Relaxed structures: Mn4AuC2As

Films of Mn4AuC2As with (11-20) faces were cut to different thicknesses. Each has the bulk's composition, and bare surfaces. Indices refer to the conventional cell of the ordered crystal (P-6m2). The in-plane lattice was held at the bulk's, and all atoms relaxed.

The (11-20) surface of Mn4AuC2As (P-6m2), 4.4 Å film, spin-polarized, relaxed in r2SCAN:
24
Lattice="12.2232 0 0 0 5.1771 0 0 0 15.9568" pbc="T T F"
As 6.112 1.183 5.99
Au 0 2.362 6.509
C 3.24 4.283 6.536
C 8.984 4.283 6.536
Mn 2.168 0.696 6.6
Mn 10.056 0.696 6.6
Mn 4.26 2.673 6.623
Mn 7.963 2.673 6.623
Mn 4.482 0.189 7.978
Mn 7.741 0.189 7.978
C 3.181 1.725 7.978
C 9.043 1.725 7.978
Mn 2.259 3.489 7.978
As 6.112 3.501 7.978
Mn 9.964 3.489 7.978
Au 0 4.943 7.978
Mn 4.26 2.673 9.333
Mn 7.963 2.673 9.333
Mn 2.168 0.696 9.357
Mn 10.056 0.696 9.357
Au 0 2.362 9.448
C 3.24 4.283 9.42
C 8.984 4.283 9.42
As 6.112 1.183 9.967

The (11-20) surface of Mn4AuC2As (P-6m2), 4.4 Å film, spin-polarized, relaxed in PBEsol:
24
Lattice="11.8185 0 0 0 5.1211 0 0 0 15.9568" pbc="T T F"
As 5.909 1.107 6.106
Au 0 2.376 6.51
Mn 2.159 0.71 6.622
Mn 9.659 0.71 6.622
Mn 4.076 2.645 6.633
Mn 7.743 2.645 6.633
C 3.136 4.252 6.566
C 8.683 4.252 6.566
Mn 4.323 0.149 7.978
Mn 7.495 0.149 7.978
C 3.089 1.713 7.978
C 8.73 1.713 7.978
Mn 2.124 3.43 7.978
As 5.909 3.375 7.978
Mn 9.695 3.43 7.978
Au 0 4.979 7.978
Mn 2.159 0.71 9.335
Mn 9.659 0.71 9.335
Mn 4.076 2.645 9.324
Mn 7.743 2.645 9.324
Au 0 2.376 9.447
C 3.136 4.252 9.39
C 8.683 4.252 9.39
As 5.909 1.107 9.85

The (11-20) surface of Mn4AuC2As (P-6m2), 5.9 Å film, spin-polarized, relaxed in r2SCAN:
32
Lattice="12.2232 0 0 0 5.1771 0 0 0 17.4352" pbc="T T F"
As 6.112 1.119 6.019
Mn 4.224 2.658 6.543
Mn 7.999 2.658 6.543
C 3.187 4.276 6.541
C 9.036 4.276 6.541
Mn 2.067 0.715 6.559
Mn 10.156 0.715 6.559
Au 0 2.47 6.576
Mn 4.377 0.096 7.831
Mn 7.846 0.096 7.831
As 6.112 3.493 7.798
C 3.218 1.739 7.948
C 9.005 1.739 7.948
Au 0 5.006 7.918
Mn 2.228 3.456 8.012
Mn 9.995 3.456 8.012
Mn 2.228 0.867 9.423
Mn 9.995 0.867 9.423
Au 0 2.417 9.517
C 3.218 4.327 9.487
C 9.005 4.327 9.487
As 6.112 0.905 9.637
Mn 4.377 2.685 9.604
Mn 7.846 2.685 9.604
Mn 4.224 0.069 10.892
Mn 7.999 0.069 10.892
C 3.187 1.687 10.894
C 9.036 1.687 10.894
Mn 2.067 3.303 10.876
Mn 10.156 3.303 10.876
Au 0 5.058 10.859
As 6.112 3.708 11.416

The (11-20) surface of Mn4AuC2As (P-6m2), 5.9 Å film, spin-polarized, relaxed in PBEsol:
32
Lattice="11.8185 0 0 0 5.1211 0 0 0 17.4352" pbc="T T F"
As 5.909 1.032 6.091
Mn 2.149 0.713 6.644
Mn 9.669 0.713 6.644
Mn 4.129 2.637 6.644
Mn 7.689 2.637 6.644
C 3.114 4.229 6.571
C 8.704 4.229 6.571
Au 0 2.393 6.741
Au 0 4.979 7.832
Mn 4.216 0.088 7.9
Mn 7.602 0.088 7.9
As 5.909 3.456 7.923
C 3.133 1.747 7.983
C 8.686 1.747 7.983
Mn 2.204 3.433 8.02
Mn 9.614 3.433 8.02
Mn 2.204 0.872 9.416
Mn 9.614 0.872 9.416
As 5.909 0.895 9.512
Mn 4.216 2.649 9.535
Mn 7.602 2.649 9.535
C 3.133 4.308 9.452
C 8.686 4.308 9.452
Au 0 2.419 9.604
Au 0 4.954 10.694
Mn 4.129 0.076 10.791
Mn 7.689 0.076 10.791
Mn 2.149 3.274 10.792
Mn 9.669 3.274 10.792
C 3.114 1.669 10.864
C 8.704 1.669 10.864
As 5.909 3.592 11.344

The (11-20) surface of Mn4AuC2As (P-6m2), 7.4 Å film, spin-polarized, relaxed in r2SCAN:
40
Lattice="12.2232 0 0 0 5.1771 0 0 0 18.9136" pbc="T T F"
As 6.112 1.186 5.957
Au 0 2.557 6.478
Mn 4.162 2.656 6.52
Mn 8.061 2.656 6.52
C 3.138 4.276 6.52
C 9.085 4.276 6.52
Mn 2.014 0.718 6.597
Mn 10.209 0.718 6.597
Mn 4.376 0.05 7.793
Mn 7.848 0.05 7.793
As 6.112 3.44 7.759
C 3.205 1.72 7.947
C 9.018 1.72 7.947
Mn 2.162 3.452 8.01
Mn 10.061 3.452 8.01
Au 0 5.078 8.051
Mn 2.352 0.82 9.457
Mn 9.872 0.82 9.457
As 6.112 0.893 9.457
Au 0 2.439 9.457
Mn 4.322 2.632 9.457
Mn 7.902 2.632 9.457
C 3.293 4.334 9.457
C 8.931 4.334 9.457
Mn 2.162 3.452 10.904
Mn 10.061 3.452 10.904
Au 0 5.078 10.863
C 3.205 1.72 10.967
C 9.018 1.72 10.967
Mn 4.376 0.05 11.12
Mn 7.848 0.05 11.12
As 6.112 3.44 11.155
Mn 2.014 0.718 12.317
Mn 10.209 0.718 12.317
Au 0 2.557 12.436
Mn 4.162 2.656 12.394
Mn 8.061 2.656 12.394
C 3.138 4.276 12.394
C 9.085 4.276 12.394
As 6.112 1.186 12.957

The (11-20) surface of Mn4AuC2As (P-6m2), 7.4 Å film, spin-polarized, relaxed in PBEsol:
40
Lattice="11.8185 0 0 0 5.1211 0 0 0 18.9136" pbc="T T F"
As 5.909 1.063 6.095
Au 0 2.436 6.64
Mn 4.068 2.631 6.622
Mn 7.75 2.631 6.622
C 3.068 4.225 6.567
C 8.751 4.225 6.567
Mn 2.097 0.701 6.667
Mn 9.721 0.701 6.667
As 5.909 3.428 7.841
Mn 4.214 0.074 7.889
Mn 7.605 0.074 7.889
C 3.117 1.727 7.984
C 8.702 1.727 7.984
Mn 2.181 3.425 8.037
Mn 9.638 3.425 8.037
Au 0 5.024 8.025
Mn 2.244 0.844 9.457
Mn 9.575 0.844 9.457
As 5.909 0.881 9.457
Au 0 2.491 9.457
Mn 4.171 2.593 9.457
Mn 7.648 2.593 9.457
C 3.181 4.304 9.457
C 8.638 4.304 9.457
C 3.117 1.727 10.929
C 8.702 1.727 10.929
Mn 2.181 3.425 10.876
Mn 9.638 3.425 10.876
Au 0 5.024 10.888
Mn 4.214 0.074 11.024
Mn 7.605 0.074 11.024
As 5.909 3.428 11.072
Mn 2.097 0.701 12.247
Mn 9.721 0.701 12.247
Au 0 2.436 12.274
Mn 4.068 2.631 12.292
Mn 7.75 2.631 12.292
C 3.068 4.225 12.347
C 8.751 4.225 12.347
As 5.909 1.063 12.818
